Relaxed structures: Ti5NbCo6

In Ti5NbCo6, one Co atom in 12 (next to 5 Co, 2 Nb and 6 Ti) was replaced by Fe, Cu or Ir. All runs used one cell of 24 atoms, in which the atoms and the lattice relaxed.

Ti5NbCo6 (C2/m), relaxed in r2SCAN:
{"group": "C2/m", "cell": {"a": 7.681, "b": 11.732, "c": 4.049, "beta": 121.8}, "sites": [["Co", "4i", 0.21, 0, 0.7099], ["Co", "8j", 0.2233, 0.1682, 0.2232], ["Nb", "2d", 0, 0.5, 0.5], ["Ti", "2a", 0, 0, 0], ["Ti", "4g", 0, 0.3521, 0], ["Ti", "4h", 0, 0.1827, 0.5]]}

Ti5NbCo6 (started in C2/m), relaxed in PBEsol (doubtful: it relaxed to a cell whose proportions differ from the given one's by over 8%):
{"group": "Immm", "cell": {"a": 4.032, "b": 6.457, "c": 11.701}, "sites": [["Co", "4h", 0, 0.2888, 0.5], ["Co", "8l", 0, 0.2246, 0.168], ["Nb", "2d", 0, 0.5, 0], ["Ti", "2a", 0, 0, 0], ["Ti", "4i", 0, 0, 0.3512], ["Ti", "4j", 0, 0.5, 0.318]]}

Ti5NbCo6 (started in C2/m), relaxed in HSE06:
{"group": "Immm", "cell": {"a": 4.025, "b": 6.533, "c": 11.677}, "sites": [["Co", "4h", 0, 0.2916, 0.5], ["Co", "8l", 0, 0.2207, 0.1684], ["Nb", "2d", 0, 0.5, 0], ["Ti", "2a", 0, 0, 0], ["Ti", "4i", 0, 0, 0.3535], ["Ti", "4j", 0, 0.5, 0.3167]]}

Fe substituting for Co (next to 5 Co, 2 Nb and 6 Ti) in Ti5NbCo6 (C2/m), 1 in 12, relaxed in r2SCAN:
24
Lattice="-2.0282 -3.2463 -5.8938 2.0282 3.2463 -5.8938 4.0533 -6.4906 0" pbc="T T T"
Ti 2.022 -3.232 -10.029
Co 4.054 -5.027 -9.81
Co -0.013 -1.45 -9.795
Ti -0.001 -3.261 -8.017
Ti 4.054 -3.236 -8.031
Co 2.04 -4.696 -7.883
Co 2.026 -1.784 -7.87
Ti 0.005 0.001 -7.659
Nb 2.021 -6.48 -5.894
Fe 0 -4.664 -5.894
Co 4.053 -4.624 -5.894
Ti -2.02 -3.253 -5.894
Ti 2.018 -3.25 -5.894
Co -0.002 -1.876 -5.894
Co 4.054 -1.888 -5.894
Nb 2.033 0.011 -5.894
Ti 0.005 0.001 -4.128
Co 2.04 -4.696 -3.904
Co 2.026 -1.784 -3.918
Ti -0.001 -3.261 -3.771
Ti 4.054 -3.236 -3.756
Co 4.054 -5.027 -1.978
Co -0.013 -1.45 -1.993
Ti 2.022 -3.232 -1.758

Fe substituting for Co (next to 5 Co, 2 Nb and 6 Ti) in Ti5NbCo6 (C2/m), 1 in 12, relaxed in PBEsol (doubtful: it relaxed to a cell whose proportions differ from the given one's by over 8%):
24
Lattice="-2.0185 -3.2105 -5.88 2.0185 3.2105 -5.88 4.0363 -6.4206 0" pbc="T T T"
Ti 2.014 -3.195 -9.994
Co 4.037 -4.965 -9.787
Co -0.011 -1.444 -9.774
Ti 0 -3.225 -7.991
Ti 4.037 -3.203 -8.002
Co 2.03 -4.655 -7.864
Co 2.017 -1.758 -7.849
Ti 0.004 0 -7.653
Nb 2.014 -6.412 -5.88
Fe 0.001 -4.618 -5.88
Co 4.035 -4.582 -5.88
Ti -2.01 -3.219 -5.88
Ti 2.009 -3.216 -5.88
Co 4.038 -1.856 -5.88
Co -0.002 -1.844 -5.88
Nb 2.023 0.009 -5.88
Ti 0.004 0 -4.107
Co 2.03 -4.655 -3.896
Co 2.017 -1.758 -3.911
Ti 0 -3.225 -3.77
Ti 4.037 -3.203 -3.758
Co 4.037 -4.965 -1.973
Co -0.011 -1.444 -1.986
Ti 2.014 -3.195 -1.766

Fe substituting for Co (next to 5 Co, 2 Nb and 6 Ti) in Ti5NbCo6 (C2/m), 1 in 12, relaxed in HSE06:
24
Lattice="-2.0166 -3.2495 -5.8654 2.0166 3.2495 -5.8654 4.0323 -6.4983 0" pbc="T T T"
Ti 2.016 -3.238 -10.006
Co 4.034 -5.053 -9.76
Co -0.015 -1.435 -9.743
Ti -0.001 -3.269 -7.982
Ti 4.033 -3.237 -7.996
Co 2.031 -4.677 -7.851
Co 2.014 -1.8 -7.835
Ti 0 -0.003 -7.597
Nb 2.004 -6.477 -5.865
Fe 0.001 -4.663 -5.865
Co 4.031 -4.62 -5.865
Ti -2.007 -3.25 -5.865
Ti 2.007 -3.25 -5.865
Co 0.003 -1.896 -5.865
Co 4.029 -1.923 -5.865
Nb 2.028 0.021 -5.865
Ti 0 -0.003 -4.134
Co 2.031 -4.677 -3.88
Co 2.014 -1.8 -3.896
Ti -0.001 -3.269 -3.748
Ti 4.033 -3.237 -3.734
Co 4.034 -5.053 -1.971
Co -0.015 -1.435 -1.988
Ti 2.016 -3.238 -1.725

Cu substituting for Co (next to 5 Co, 2 Nb and 6 Ti) in Ti5NbCo6 (C2/m), 1 in 12, relaxed in r2SCAN:
24
Lattice="-2.0375 -3.2577 -5.8845 2.0375 3.2577 -5.8845 4.0771 -6.5167 0" pbc="T T T"
Ti 2.037 -3.302 -9.996
Co 4.066 -5.071 -9.798
Co -0.011 -1.449 -9.788
Ti 4.085 -3.267 -8.052
Ti -0.009 -3.234 -8.065
Co 2.048 -4.71 -7.858
Co 2.05 -1.813 -7.879
Ti 4.078 -6.51 -7.615
Nb 2.061 -6.52 -5.884
Cu 0.005 -4.635 -5.884
Co 4.077 -4.61 -5.884
Ti 2.066 -3.228 -5.884
Ti 6.088 -3.237 -5.884
Co 0.002 -1.913 -5.884
Co 4.075 -1.862 -5.884
Nb 2.017 0.001 -5.884
Ti 4.078 -6.51 -4.154
Co 2.048 -4.71 -3.911
Co 2.05 -1.813 -3.89
Ti 4.085 -3.267 -3.717
Ti -0.009 -3.234 -3.704
Co 4.066 -5.071 -1.971
Co -0.011 -1.449 -1.981
Ti 2.037 -3.302 -1.772

Cu substituting for Co (next to 5 Co, 2 Nb and 6 Ti) in Ti5NbCo6 (C2/m), 1 in 12, relaxed in PBEsol (doubtful: it relaxed to a cell whose proportions differ from the given one's by over 8%):
24
Lattice="-2.0284 -3.2232 -5.8666 2.0284 3.2232 -5.8666 4.0601 -6.4484 0" pbc="T T T"
Ti 2.028 -3.269 -9.961
Co 4.047 -5.008 -9.769
Co -0.009 -1.44 -9.761
Ti -0.008 -3.195 -8.032
Ti 4.067 -3.233 -8.019
Co 2.044 -1.783 -7.855
Co 2.037 -4.669 -7.83
Ti 4.061 -6.444 -7.599
Nb 2.05 -6.451 -5.867
Cu 0.007 -4.595 -5.867
Co 4.059 -4.571 -5.867
Ti 2.059 -3.189 -5.867
Ti 6.061 -3.202 -5.867
Co 0.002 -1.895 -5.867
Co 4.059 -1.843 -5.867
Nb 2.01 0 -5.867
Ti 4.061 -6.444 -4.134
Co 2.037 -4.669 -3.903
Co 2.044 -1.783 -3.878
Ti -0.008 -3.195 -3.701
Ti 4.067 -3.233 -3.714
Co 4.047 -5.008 -1.964
Co -0.009 -1.44 -1.972
Ti 2.028 -3.269 -1.773

Cu substituting for Co (next to 5 Co, 2 Nb and 6 Ti) in Ti5NbCo6 (C2/m), 1 in 12, relaxed in HSE06:
24
Lattice="-2.0213 -3.2842 -5.8379 2.0213 3.2842 -5.8379 4.0423 -6.5682 0" pbc="T T T"
Ti 2.016 -3.339 -9.935
Co 4.034 -5.146 -9.701
Co -0.002 -1.451 -9.721
Ti -0.009 -3.251 -8.039
Ti 4.049 -3.312 -8.014
Co 2.023 -4.743 -7.787
Co 2.029 -1.867 -7.829
Ti 0.004 -0.001 -7.53
Nb 2.052 -6.549 -5.838
Cu 0.001 -4.642 -5.838
Co 4.043 -4.621 -5.838
Ti 2.058 -3.225 -5.838
Ti 6.029 -3.235 -5.838
Co -0.004 -1.909 -5.838
Co 4.046 -1.869 -5.838
Nb 1.995 0.021 -5.838
Ti 0.004 -0.001 -4.145
Co 2.023 -4.743 -3.888
Co 2.029 -1.867 -3.847
Ti 4.049 -3.312 -3.662
Ti -0.009 -3.251 -3.637
Co 4.034 -5.146 -1.975
Co -0.002 -1.451 -1.955
Ti 2.016 -3.339 -1.741

Ir substituting for Co (next to 5 Co, 2 Nb and 6 Ti) in Ti5NbCo6 (C2/m), 1 in 12, relaxed in r2SCAN:
24
Lattice="-2.0363 -3.2929 -5.8733 2.0363 3.2929 -5.8733 4.0718 -6.5852 0" pbc="T T T"
Ti 2.036 -3.36 -9.986
Co 4.069 -5.115 -9.77
Co -0.013 -1.448 -9.765
Ti -0.002 -3.256 -8.053
Ti 4.073 -3.3 -8.034
Co 2.049 -4.759 -7.852
Co 2.039 -1.827 -7.854
Ti 4.072 -6.579 -7.616
Nb 2.052 -6.6 -5.873
Ir 0 -4.716 -5.873
Co 4.072 -4.678 -5.873
Ti 2.074 -3.251 -5.873
Ti 6.069 -3.252 -5.873
Co -0.001 -1.888 -5.873
Co 4.072 -1.92 -5.873
Nb 2.02 -0.014 -5.873
Ti 4.072 -6.579 -4.131
Co 2.049 -4.759 -3.894
Co 2.039 -1.827 -3.893
Ti -0.002 -3.256 -3.694
Ti 4.073 -3.3 -3.713
Co 4.069 -5.115 -1.976
Co -0.013 -1.448 -1.981
Ti 2.036 -3.36 -1.761

Ir substituting for Co (next to 5 Co, 2 Nb and 6 Ti) in Ti5NbCo6 (C2/m), 1 in 12, relaxed in PBEsol (doubtful: it relaxed to a cell whose proportions differ from the given one's by over 8%):
24
Lattice="-2.0267 -3.2599 -5.854 2.0267 3.2599 -5.854 4.0543 -6.5203 0" pbc="T T T"
Ti 2.029 -3.33 -9.94
Co 4.051 -5.057 -9.735
Co -0.009 -1.441 -9.74
Ti 4.055 -3.27 -8
Ti -0.001 -3.22 -8.022
Co 2.037 -4.721 -7.821
Co 2.03 -1.8 -7.828
Ti 4.053 -6.517 -7.599
Nb 2.044 -6.533 -5.854
Ir 0 -4.679 -5.854
Co 4.054 -4.641 -5.854
Ti 2.066 -3.215 -5.854
Ti 6.042 -3.215 -5.854
Co -0.001 -1.865 -5.854
Co 4.054 -1.893 -5.854
Nb 2.011 -0.013 -5.854
Ti 4.053 -6.517 -4.109
Co 2.037 -4.721 -3.887
Co 2.03 -1.8 -3.88
Ti 4.055 -3.27 -3.708
Ti -0.001 -3.22 -3.686
Co 4.051 -5.057 -1.973
Co -0.009 -1.441 -1.968
Ti 2.029 -3.33 -1.768
